Orthorhombic W3CrO12 from first principles

This crystal was derived from W3MoO12 (Pmmm; itself made from WO3 by substitution) by replacing Mo by Cr.

How was it computed?
VASP relaxed the cell in PBE, with PBE PAW potentials (O, Cr_pv, W_sv), a 520 eV cutoff, Gaussian smearing of 0.1 eV. A copy was also relaxed with the machine-learned potential MACE-MPA-0.

Computing times, on virtual CPUs of a shared server
Method | k-points | One run
PBE (VASP) | 9×6×3 | 2 min on 16 CPUs
MACE-MPA-0 | n/a | under 1 s on 1 CPU
One run is the wall time to compute the 16-atom cell from scratch, at fixed geometry with those k-points, plus any analysis of its bands, orbitals and charges, which differs between methods.

A machine-learned potential finds that this structure, once disturbed, distorts and gains at least 34 meV per atom. The density of states is a broadened average over interpolated bands, and can be 20% or more from the value at the Fermi level itself. The properties listed below are for a state with no moment on Cr.

What does the calculation predict?
Property | PBE | MACE-MPA-0
Formation energy (eV/atom) | −1.889 | n/a
Volume per atom (Å³) | 13.58 | 14.02
Density of states within 0.4 eV of E_F (states/eV per atom) | 0.36 | n/a

It has no band gap in PBE, and the states at the Fermi level are mainly O p and Cr d.

What is known of its stability?
At 0 K, MACE-MPA-0 finds it unstable, with imaginary vibration at the zone centre (down to 465i cm⁻¹).

Where are the atoms?
{"space_group": "Pmmm (No. 47)", "abc_angstrom": [3.804, 5.342, 10.687], "angles": [90, 90, 90], "sites": [["O", "4u", 0, 0.2514, 0.1277], ["O", "1b", 0.5, 0, 0], ["O", "4u", 0, 0.2418, 0.3808], ["O", "2t", 0.5, 0.5, 0.2593], ["O", "1d", 0.5, 0, 0.5], ["Cr", "1c", 0, 0, 0.5], ["W", "1a", 0, 0, 0], ["W", "2r", 0, 0.5, 0.2575]]}